Crystal record: In8TeSeS2 (Pmm2)

This crystal was derived from In2Se (Cmcm) by replacing 50% of the Se by S in an ordered pattern, then making a 1 + 1 superlattice of Se and Te (001) planes (on the ordered crystal's own axes).

The geometry is from r2SCAN (our DFT code, 500 eV cutoff) under symmetry constraints. Values from the hybrid HSE06 (our DFT code) and PBEsol (our DFT code) follow a separate relaxation.

Computing times, on virtual CPUs of a shared Intel Xeon server
Method | k-points | One run
r2SCAN (our DFT code) | 7×5×2 | 3.7 min on 1 CPU
r2SCAN (VASP) | 7×5×2 | not given
PBEsol (our DFT code) | 7×5×2 | 2.2 min on 1 CPU
r2SCAN+SOC (our DFT code) | 7×5×2 | 5.9 min on 2 CPUs
OFR2 (VASP) | 7×5×2 | not given
HSE06 (our DFT code) | 7×5×2 | 3.2 min on 6 CPUs
HSE12s (our DFT code) | 7×5×2 | 3 min on 6 CPUs
One run is the wall time to compute the 12-atom cell from scratch, at fixed geometry with those k-points, plus any analysis of its bands, orbitals and charges, which differs between methods.

A machine-learned potential finds that this structure, once disturbed, distorts and gains at least 11 meV per atom. The formation energy's elemental references include the S8 molecule. HSE06 tends to make a metal's bands too wide and its moments too large, so a GGA is often nearer to measurement. The density of states is a broadened average over interpolated bands, and can be 20% or more from the value at the Fermi level itself.

The crystal is orthorhombic, Pmm2 (No. 25), with a = 4.128 Å, b = 6.111 Å, c = 12.810 Å. Its sites are S 1d (1/2, 1/2, 0.1722), 1b (0, 1/2, 0.6779); Te 1a (0, 0, 0.3260); Se 1c (1/2, 0, 0.8240); In 1b (0, 1/2, 0.0192), 1d (1/2, 1/2, 0.5250), 1c (1/2, 0, 0.4988), 1a (0, 0, 0.9813), 1b (0, 1/2, 0.3218), 1d (1/2, 1/2, 0.8265), 1c (1/2, 0, 0.1550), 1a (0, 0, 0.6722).

Method | Formation energy (eV/atom) | Volume per atom (Å³) | Density of states within 0.4 eV of E_F (states/eV per atom)
r2SCAN | −0.360 | 26.93 | 0.24
HSE06 | −0.284 | 27.18 | 0.21
PBEsol | −0.256 | 25.85 | 0.29

It has no band gap in r2SCAN, and the states at the Fermi level are mainly In p and In s. It has none in HSE06 or HSE12s either. With 10×7×3 k-points in place of 7×5×2, r2SCAN gives a density of states within 0.4 eV of E_F of 0.26 states/eV per atom.

At 0 K, the machine-learned potential PET-MAD-S 1.6 finds it unstable, with imaginary vibration at the zone centre (down to 68i cm⁻¹).